Crystal record: TaMo6 (R-3m)

TaMo6 was derived from VMo6 (R-3m) by replacing V by Ta.

Structure relaxed by r2SCAN in a DFT program. Relaxed separately: the hybrid HSE06 and PBEsol.

Computing times, on virtual CPUs of a shared AMD EPYC server
Method | k-points | One run
r2SCAN | 10×10×10 | 70 s on 1 CPU
PBEsol | 10×10×10 | 35 s on 1 CPU
r2SCAN+D3(BJ) | 10×10×10 | 46 s on 1 CPU
HSE06 | 8×8×8 | 67 s on 8 CPUs
One run is the wall time to compute the 7-atom cell from scratch, at fixed geometry with those k-points, plus any analysis of its bands, orbitals and charges, which differs between methods.

The resistivity is only the part that phonons cause in a perfect, ordered crystal, by the Boltzmann equation with harmonic phonons and no thermal expansion. In tests, half of 74 compounds measured 1.1 to 2 times r2SCAN's value, or 1.2 to 2.1 times PBEsol's, in part from their defects. A quarter measured more, carbides often several times as much, and a few about a third less than was computed. Spin-orbit coupling is left out, and can matter with Ta: in tests with Ta, W, Re, Ir and Pt, leaving it out put the resistivity 4 to 36% low. The mean over directions is the inverse of the mean conductivity, and is near a polycrystal's value. HSE06 tends to make a metal's bands too wide and its moments too large, so a GGA is often nearer to measurement.

The crystal is trigonal (R-3m). Its primitive cell in POSCAR format:
TaMo6
1.0
-4.4828 0 0
2.2414 -3.8822 0
2.2414 1.2941 6.403
Ta Mo
1 6
Direct
0 0 0
0.2882 0.1441 0.4324
0.7118 0.8559 0.5676
0.5687 0.2844 0.8531
0.4313 0.7156 0.1469
0.8566 0.4283 0.2849
0.1434 0.5717 0.7151

At 0 K, r2SCAN finds no imaginary vibration in a supercell of 448 atoms.

Property | Method and value
Formation energy (eV/atom) | r2SCAN gives −0.078, HSE06 gives −0.085, PBEsol gives −0.076
Volume per atom (Å³) | r2SCAN gives 15.92, HSE06 gives 15.73, PBEsol gives 15.61
Resistivity from phonons at 300 K (mean over directions), in μΩ cm | r2SCAN gives 6.15, PBEsol gives 6.01
Bulk modulus (GPa) | PBEsol gives 271

It has no band gap in r2SCAN, and the states at the Fermi level are mainly Mo d. It has none in HSE06 either.